Relaxed structures: CdSn5O6

A uniaxial stress strained CdSn5O6 along [100]. Positive strain is tensile. Indices refer to the conventional cell of the ordered crystal (Cm). The atoms and the rest of the lattice relaxed, so that the only stress is the imposed one.

CdSn5O6 (Cm), relaxed in r2SCAN+rVV10 (VASP):
{"group": "Cm", "cell": {"a": 10.308, "b": 5.377, "c": 7.596, "beta": 105.88}, "sites": [["Cd", "2a", 0.4456, 0.5, 0.13], ["O", "4b", 0.0818, 0.2507, 0.6672], ["O", "4b", 0.2676, 0.2434, 0.9857], ["O", "4b", 0.3933, 0.243, 0.3499], ["Sn", "2a", 0.0686, 0.5, 0.4366], ["Sn", "2a", 0.0985, 0.5, 0.9018], ["Sn", "2a", 0.2412, 0, 0.1971], ["Sn", "2a", 0.259, 0, 0.7525], ["Sn", "2a", 0.4017, 0.5, 0.5765]]}

CdSn5O6 (Cm), relaxed in LDA (SIESTA):
{"group": "Cm", "cell": {"a": 10.129, "b": 5.4, "c": 7.545, "beta": 104.49}, "sites": [["Cd", "2a", 0.4414, 0.5, 0.1337], ["O", "4b", 0.0822, 0.2499, 0.6672], ["O", "4b", 0.2711, 0.2452, 0.9856], ["O", "4b", 0.3925, 0.2438, 0.3488], ["Sn", "2a", 0.0706, 0.5, 0.4322], ["Sn", "2a", 0.0968, 0.5, 0.9049], ["Sn", "2a", 0.2372, 0, 0.1963], ["Sn", "2a", 0.2628, 0, 0.7485], ["Sn", "2a", 0.3998, 0.5, 0.5812]]}

CdSn5O6 (Cm), -1.5% uniaxial strain along [100], relaxed in PBE+D3(BJ) (Quantum ESPRESSO):
{"group": "Cm", "cell": {"a": 10.156, "b": 5.471, "c": 7.664, "beta": 104.56}, "sites": [["Cd", "2a", 0.4442, 0.5, 0.1336], ["O", "4b", 0.0818, 0.2505, 0.6672], ["O", "4b", 0.2708, 0.2436, 0.9856], ["O", "4b", 0.3911, 0.2425, 0.3492], ["Sn", "2a", 0.0694, 0.5, 0.4353], ["Sn", "2a", 0.098, 0.5, 0.9032], ["Sn", "2a", 0.2396, 0, 0.1951], ["Sn", "2a", 0.2614, 0, 0.7507], ["Sn", "2a", 0.3999, 0.5, 0.5779]]}

CdSn5O6 (Cm), -1.5% uniaxial strain along [100], relaxed in LDA (SIESTA):
{"group": "Cm", "cell": {"a": 9.978, "b": 5.416, "c": 7.537, "beta": 103.88}, "sites": [["Cd", "2a", 0.4421, 0.5, 0.1345], ["O", "4b", 0.0821, 0.2501, 0.6672], ["O", "4b", 0.2721, 0.2448, 0.9852], ["O", "4b", 0.3914, 0.2436, 0.3491], ["Sn", "2a", 0.071, 0.5, 0.4319], ["Sn", "2a", 0.0964, 0.5, 0.9055], ["Sn", "2a", 0.2367, 0, 0.1954], ["Sn", "2a", 0.2641, 0, 0.7476], ["Sn", "2a", 0.3986, 0.5, 0.5821]]}

CdSn5O6 (Cm), -0.75% uniaxial strain along [100], relaxed in PBE+D3(BJ) (Quantum ESPRESSO):
{"group": "Cm", "cell": {"a": 10.234, "b": 5.463, "c": 7.665, "beta": 104.81}, "sites": [["Cd", "2a", 0.4439, 0.5, 0.1329], ["O", "4b", 0.0818, 0.2505, 0.6673], ["O", "4b", 0.2702, 0.2438, 0.9858], ["O", "4b", 0.3918, 0.2426, 0.3491], ["Sn", "2a", 0.0693, 0.5, 0.4354], ["Sn", "2a", 0.0982, 0.5, 0.9031], ["Sn", "2a", 0.2399, 0, 0.1957], ["Sn", "2a", 0.2607, 0, 0.751], ["Sn", "2a", 0.4004, 0.5, 0.5775]]}

CdSn5O6 (Cm), -0.75% uniaxial strain along [100], relaxed in LDA (SIESTA):
{"group": "Cm", "cell": {"a": 10.054, "b": 5.408, "c": 7.542, "beta": 104.2}, "sites": [["Cd", "2a", 0.4418, 0.5, 0.1342], ["O", "4b", 0.0821, 0.25, 0.6672], ["O", "4b", 0.2716, 0.245, 0.9854], ["O", "4b", 0.3919, 0.2437, 0.3489], ["Sn", "2a", 0.0707, 0.5, 0.4321], ["Sn", "2a", 0.0966, 0.5, 0.9051], ["Sn", "2a", 0.2369, 0, 0.1958], ["Sn", "2a", 0.2635, 0, 0.7481], ["Sn", "2a", 0.3992, 0.5, 0.5816]]}

CdSn5O6 (Cm), +0.75% uniaxial strain along [100], relaxed in PBE+D3(BJ) (Quantum ESPRESSO):
{"group": "Cm", "cell": {"a": 10.388, "b": 5.451, "c": 7.668, "beta": 105.31}, "sites": [["Cd", "2a", 0.443, 0.5, 0.1321], ["O", "4b", 0.0818, 0.2504, 0.6674], ["O", "4b", 0.2692, 0.2442, 0.9861], ["O", "4b", 0.393, 0.2428, 0.3488], ["Sn", "2a", 0.0689, 0.5, 0.4355], ["Sn", "2a", 0.0987, 0.5, 0.903], ["Sn", "2a", 0.2406, 0, 0.1967], ["Sn", "2a", 0.2592, 0, 0.7514], ["Sn", "2a", 0.4017, 0.5, 0.5768]]}

CdSn5O6 (Cm), +0.75% uniaxial strain along [100], relaxed in LDA (SIESTA):
{"group": "Cm", "cell": {"a": 10.205, "b": 5.393, "c": 7.547, "beta": 104.75}, "sites": [["Cd", "2a", 0.441, 0.5, 0.133], ["O", "4b", 0.0821, 0.2498, 0.6673], ["O", "4b", 0.2705, 0.2454, 0.9857], ["O", "4b", 0.3931, 0.2438, 0.3486], ["Sn", "2a", 0.0704, 0.5, 0.4323], ["Sn", "2a", 0.097, 0.5, 0.9047], ["Sn", "2a", 0.2376, 0, 0.1969], ["Sn", "2a", 0.2621, 0, 0.7489], ["Sn", "2a", 0.4004, 0.5, 0.5808]]}

CdSn5O6 (Cm), +1.5% uniaxial strain along [100], relaxed in PBE+D3(BJ) (Quantum ESPRESSO):
{"group": "Cm", "cell": {"a": 10.466, "b": 5.445, "c": 7.665, "beta": 105.48}, "sites": [["Cd", "2a", 0.4422, 0.5, 0.1312], ["O", "4b", 0.0818, 0.2504, 0.6674], ["O", "4b", 0.2686, 0.2443, 0.9862], ["O", "4b", 0.3938, 0.2428, 0.3487], ["Sn", "2a", 0.0688, 0.5, 0.4354], ["Sn", "2a", 0.0989, 0.5, 0.903], ["Sn", "2a", 0.241, 0, 0.1976], ["Sn", "2a", 0.2584, 0, 0.7516], ["Sn", "2a", 0.4025, 0.5, 0.5767]]}

CdSn5O6 (Cm), +1.5% uniaxial strain along [100], relaxed in r2SCAN+rVV10 (VASP):
{"group": "Cm", "cell": {"a": 10.463, "b": 5.366, "c": 7.59, "beta": 106.23}, "sites": [["Cd", "2a", 0.4443, 0.5, 0.1284], ["O", "4b", 0.0817, 0.2506, 0.6673], ["O", "4b", 0.2666, 0.2438, 0.986], ["O", "4b", 0.3946, 0.2431, 0.3497], ["Sn", "2a", 0.0682, 0.5, 0.4362], ["Sn", "2a", 0.0991, 0.5, 0.9021], ["Sn", "2a", 0.242, 0, 0.1987], ["Sn", "2a", 0.2573, 0, 0.7525], ["Sn", "2a", 0.4033, 0.5, 0.5763]]}

CdSn5O6 (Cm), +1.5% uniaxial strain along [100], relaxed in LDA (SIESTA):
{"group": "Cm", "cell": {"a": 10.281, "b": 5.386, "c": 7.545, "beta": 104.97}, "sites": [["Cd", "2a", 0.4403, 0.5, 0.1322], ["O", "4b", 0.0822, 0.2497, 0.6673], ["O", "4b", 0.2699, 0.2455, 0.9859], ["O", "4b", 0.3938, 0.2438, 0.3486], ["Sn", "2a", 0.0703, 0.5, 0.4322], ["Sn", "2a", 0.0972, 0.5, 0.9046], ["Sn", "2a", 0.2379, 0, 0.1977], ["Sn", "2a", 0.2614, 0, 0.7491], ["Sn", "2a", 0.4012, 0.5, 0.5806]]}

CdSn5O6 (Cm), +1.5% uniaxial strain along [100], other dimensions held, relaxed in PBE+D3(BJ) (Quantum ESPRESSO):
{"group": "Cm", "cell": {"a": 10.466, "b": 5.457, "c": 7.676, "beta": 105.3}, "sites": [["Cd", "2a", 0.4416, 0.5, 0.1312], ["O", "4b", 0.0818, 0.2504, 0.6675], ["O", "4b", 0.2684, 0.2443, 0.9862], ["O", "4b", 0.3941, 0.2426, 0.3486], ["Sn", "2a", 0.069, 0.5, 0.4356], ["Sn", "2a", 0.0989, 0.5, 0.9029], ["Sn", "2a", 0.2412, 0, 0.1977], ["Sn", "2a", 0.2582, 0, 0.7518], ["Sn", "2a", 0.4026, 0.5, 0.5763]]}

CdSn5O6 (Cm), +1.5% uniaxial strain along [100], other dimensions held, relaxed in LDA (SIESTA):
{"group": "Cm", "cell": {"a": 10.281, "b": 5.4, "c": 7.554, "beta": 104.72}, "sites": [["Cd", "2a", 0.4395, 0.5, 0.1322], ["O", "4b", 0.0822, 0.2498, 0.6673], ["O", "4b", 0.2697, 0.2455, 0.9859], ["O", "4b", 0.3942, 0.2435, 0.3484], ["Sn", "2a", 0.0704, 0.5, 0.4324], ["Sn", "2a", 0.0972, 0.5, 0.9045], ["Sn", "2a", 0.2382, 0, 0.198], ["Sn", "2a", 0.2611, 0, 0.7493], ["Sn", "2a", 0.4014, 0.5, 0.5802]]}
